Relaxed structures: SnGeSi

Films of SnGeSi with (100) faces were cut to different thicknesses. Hydrogen caps every broken bond. Indices refer to the conventional cell of the ordered crystal (Ima2). The in-plane lattice was held at the bulk's, and all atoms relaxed.

SnGeSi (Ima2), relaxed in PBEsol (GPAW):
{"group": "Ima2", "cell": {"a": 4.113, "b": 5.893, "c": 12.498}, "sites": [["Ge", "4b", 0.25, 0.1187, 0.0963], ["Si", "4b", 0.25, 0.1073, 0.7396], ["Sn", "4b", 0.25, 0.1557, 0.4142]]}

The (100) surface of SnGeSi (Ima2), 4.1 Å film, hydrogen-capped, relaxed in PBEsol (GPAW):
24
Lattice="5.8934 0 0 0 12.4981 0 0 0 17.6574" pbc="T T F"
H 2.912 1.086 6.303
H 0.035 7.335 6.303
H 2.76 4.941 6.592
H 0.186 11.19 6.592
H 0.227 3.345 6.665
H 2.72 9.594 6.665
Sn 3.838 1.07 7.761
Sn 5.002 7.319 7.761
Si 5.222 3.239 7.872
Ge 3.674 5.067 7.854
Si 3.618 9.488 7.872
Ge 5.166 11.316 7.854
Si 0.672 3.239 9.786
Ge 2.219 5.067 9.803
Si 2.275 9.488 9.786
Ge 0.727 11.316 9.803
Sn 2.056 1.07 9.896
Sn 0.891 7.319 9.896
H 5.666 3.345 10.993
H 3.174 9.594 10.993
H 3.133 4.941 11.066
H 5.707 11.19 11.066
H 2.982 1.086 11.354
H 5.858 7.335 11.354

The (100) surface of SnGeSi (Ima2), 6.2 Å film, hydrogen-capped, relaxed in PBEsol (GPAW):
30
Lattice="5.8934 0 0 0 12.4981 0 0 0 19.7116" pbc="T T F"
H 3.024 1.103 6.194
H 5.816 7.352 6.194
H 2.74 4.884 6.624
H 0.206 11.133 6.624
H 0.282 3.384 6.736
H 2.664 9.633 6.736
Sn 3.864 1.074 7.704
Sn 4.976 7.323 7.704
Si 5.243 3.247 7.916
Ge 3.669 5.056 7.873
Si 3.597 9.496 7.916
Ge 5.171 11.305 7.873
Sn 2.084 1.067 9.856
Si 0.666 3.235 9.856
Ge 2.238 5.07 9.856
Sn 0.863 7.316 9.856
Si 2.281 9.484 9.856
Ge 0.709 11.319 9.856
Si 5.243 3.247 11.795
Ge 3.669 5.056 11.839
Si 3.597 9.496 11.795
Ge 5.171 11.305 11.839
Sn 3.864 1.074 12.007
Sn 4.976 7.323 12.007
H 0.282 3.384 12.975
H 2.664 9.633 12.975
H 2.74 4.884 13.088
H 0.206 11.133 13.088
H 3.024 1.103 13.518
H 5.816 7.352 13.518

The (100) surface of SnGeSi (Ima2), 8.2 Å film, hydrogen-capped, relaxed in PBEsol (GPAW):
36
Lattice="5.8934 0 0 0 12.4981 0 0 0 21.7658" pbc="T T F"
H 3.119 1.112 6.114
H 5.721 7.361 6.114
H 2.73 4.852 6.647
H 0.217 11.101 6.647
H 0.32 3.407 6.797
H 2.627 9.656 6.797
Sn 3.888 1.076 7.663
Sn 4.952 7.325 7.663
Ge 3.665 5.046 7.889
Ge 5.175 11.295 7.889
Si 5.251 3.253 7.952
Si 3.589 9.502 7.952
Sn 2.078 1.07 9.79
Sn 0.869 7.319 9.79
Si 0.658 3.235 9.905
Ge 2.237 5.071 9.878
Si 2.289 9.484 9.905
Ge 0.71 11.32 9.878
Si 5.235 3.235 11.861
Ge 3.657 5.071 11.887
Si 3.605 9.484 11.861
Ge 5.184 11.32 11.887
Sn 3.815 1.07 11.975
Sn 5.025 7.319 11.975
Si 0.643 3.253 13.814
Si 2.304 9.502 13.814
Ge 2.228 5.046 13.877
Ge 0.718 11.295 13.877
Sn 2.006 1.076 14.103
Sn 0.941 7.325 14.103
H 5.574 3.407 14.969
H 3.266 9.656 14.969
H 3.164 4.852 15.119
H 5.676 11.101 15.119
H 2.775 1.112 15.651
H 0.172 7.361 15.651
